Relaxed structures: Sr2PtPd3Ga4

In Sr2PtPd3Ga4, one Ga atom in 16 (site 1 of 3) was replaced by Si or Pb. All runs used one cell of 40 atoms, in which the atoms and the lattice relaxed.

Sr2PtPd3Ga4 (P-4m2), relaxed in PBEsol:
{"group": "P-4m2", "cell": {"a": 4.358, "c": 10.237}, "sites": [["Ga", "1c", 0.5, 0.5, 0.5], ["Ga", "1d", 0, 0, 0.5], ["Ga", "2g", 0, 0.5, 0.1235], ["Pd", "1a", 0, 0, 0], ["Pd", "2g", 0, 0.5, 0.3707], ["Pt", "1b", 0.5, 0.5, 0], ["Sr", "2g", 0, 0.5, 0.7536]]}

Sr2PtPd3Ga4 (P-4m2), relaxed in HSE06:
{"group": "P-4m2", "cell": {"a": 4.491, "c": 9.974}, "sites": [["Ga", "1c", 0.5, 0.5, 0.5], ["Ga", "1d", 0, 0, 0.5], ["Ga", "2g", 0, 0.5, 0.119], ["Pd", "1a", 0, 0, 0], ["Pd", "2g", 0, 0.5, 0.374], ["Pt", "1b", 0.5, 0.5, 0], ["Sr", "2g", 0, 0.5, 0.7558]]}

Si substituting for Ga (site 1 of 3) in Sr2PtPd3Ga4 (P-4m2), 1 in 16, relaxed in r2SCAN:
{"group": "I-4m2", "cell": {"a": 8.846, "c": 20.258}, "sites": [["Ga", "2d", 0, 0.5, 0.75], ["Ga", "4e", 0, 0, 0.2522], ["Ga", "8h", 0.2485, 0.2515, 0.75], ["Ga", "8i", 0, 0.2498, 0.4387], ["Ga", "8i", 0, 0.25, 0.9396], ["Pd", "8g", 0.2495, 0.2495, 0.5], ["Pd", "8i", 0, 0.2488, 0.8138], ["Pd", "8i", 0, 0.2591, 0.3121], ["Pt", "2a", 0, 0, 0], ["Pt", "2b", 0, 0, 0.5], ["Pt", "4f", 0, 0.5, 0.0004], ["Si", "2c", 0, 0.5, 0.25], ["Sr", "8i", 0, 0.2496, 0.623], ["Sr", "8i", 0, 0.2505, 0.1241]]}

Si substituting for Ga (site 1 of 3) in Sr2PtPd3Ga4 (P-4m2), 1 in 16, relaxed in PBEsol:
{"group": "I-4m2", "cell": {"a": 8.726, "c": 20.337}, "sites": [["Ga", "2d", 0, 0.5, 0.75], ["Ga", "4e", 0, 0, 0.2523], ["Ga", "8h", 0.2487, 0.2513, 0.75], ["Ga", "8i", 0, 0.2496, 0.4375], ["Ga", "8i", 0, 0.2501, 0.9384], ["Pd", "8g", 0.2494, 0.2494, 0.5], ["Pd", "8i", 0, 0.2488, 0.8142], ["Pd", "8i", 0, 0.2595, 0.3126], ["Pt", "2a", 0, 0, 0], ["Pt", "2b", 0, 0, 0.5], ["Pt", "4f", 0, 0.5, 0.0005], ["Si", "2c", 0, 0.5, 0.25], ["Sr", "8i", 0, 0.2497, 0.6232], ["Sr", "8i", 0, 0.2501, 0.1242]]}

Si substituting for Ga (site 1 of 3) in Sr2PtPd3Ga4 (P-4m2), 1 in 16, relaxed in HSE06:
{"group": "I-4m2", "cell": {"a": 8.947, "c": 19.986}, "sites": [["Ga", "2d", 0, 0.5, 0.75], ["Ga", "4e", 0, 0, 0.2528], ["Ga", "8h", 0.2488, 0.2512, 0.75], ["Ga", "8i", 0, 0.2497, 0.9402], ["Ga", "8i", 0, 0.25, 0.4394], ["Pd", "8g", 0.2495, 0.2495, 0.5], ["Pd", "8i", 0, 0.2485, 0.813], ["Pd", "8i", 0, 0.2595, 0.3113], ["Pt", "2a", 0, 0, 0], ["Pt", "2b", 0, 0, 0.5], ["Pt", "4f", 0, 0.5, 0.0002], ["Si", "2c", 0, 0.5, 0.25], ["Sr", "8i", 0, 0.2496, 0.6224], ["Sr", "8i", 0, 0.2515, 0.1237]]}

Pb substituting for Ga (site 1 of 3) in Sr2PtPd3Ga4 (P-4m2), 1 in 16, relaxed in r2SCAN:
{"group": "I-4m2", "cell": {"a": 8.892, "c": 20.437}, "sites": [["Ga", "2d", 0, 0.5, 0.75], ["Ga", "4e", 0, 0, 0.2481], ["Ga", "8h", 0.2467, 0.2533, 0.75], ["Ga", "8i", 0, 0.2495, 0.441], ["Ga", "8i", 0, 0.2502, 0.9402], ["Pb", "2c", 0, 0.5, 0.25], ["Pd", "8g", 0.2494, 0.2494, 0], ["Pd", "8i", 0, 0.2345, 0.3174], ["Pd", "8i", 0, 0.2501, 0.8151], ["Pt", "2a", 0, 0, 0], ["Pt", "2b", 0, 0, 0.5], ["Pt", "4f", 0, 0.5, 0.5001], ["Sr", "8i", 0, 0.2482, 0.1213], ["Sr", "8i", 0, 0.2512, 0.6223]]}

Pb substituting for Ga (site 1 of 3) in Sr2PtPd3Ga4 (P-4m2), 1 in 16, relaxed in PBEsol:
{"group": "I-4m2", "cell": {"a": 8.777, "c": 20.509}, "sites": [["Ga", "2d", 0, 0.5, 0.75], ["Ga", "4e", 0, 0, 0.2473], ["Ga", "8h", 0.2468, 0.2532, 0.75], ["Ga", "8i", 0, 0.2495, 0.4398], ["Ga", "8i", 0, 0.2502, 0.9392], ["Pb", "2c", 0, 0.5, 0.25], ["Pd", "8g", 0.2496, 0.2496, 0], ["Pd", "8i", 0, 0.2339, 0.3176], ["Pd", "8i", 0, 0.2505, 0.8156], ["Pt", "2a", 0, 0, 0], ["Pt", "2b", 0, 0, 0.5], ["Pt", "4f", 0, 0.5, 0], ["Sr", "8i", 0, 0.2485, 0.1213], ["Sr", "8i", 0, 0.2514, 0.6224]]}

Pb substituting for Ga (site 1 of 3) in Sr2PtPd3Ga4 (P-4m2), 1 in 16, relaxed in HSE06:
{"group": "I-4m2", "cell": {"a": 8.978, "c": 20.249}, "sites": [["Ga", "2d", 0, 0.5, 0.75], ["Ga", "4e", 0, 0, 0.2488], ["Ga", "8h", 0.2476, 0.2524, 0.75], ["Ga", "8i", 0, 0.2497, 0.442], ["Ga", "8i", 0, 0.25, 0.9406], ["Pb", "2c", 0, 0.5, 0.25], ["Pd", "8g", 0.2489, 0.2489, 0], ["Pd", "8i", 0, 0.2356, 0.3171], ["Pd", "8i", 0, 0.2496, 0.8142], ["Pt", "2a", 0, 0, 0], ["Pt", "2b", 0, 0, 0.5], ["Pt", "4f", 0, 0.5, 0.5006], ["Sr", "8i", 0, 0.2485, 0.1208], ["Sr", "8i", 0, 0.2507, 0.6219]]}
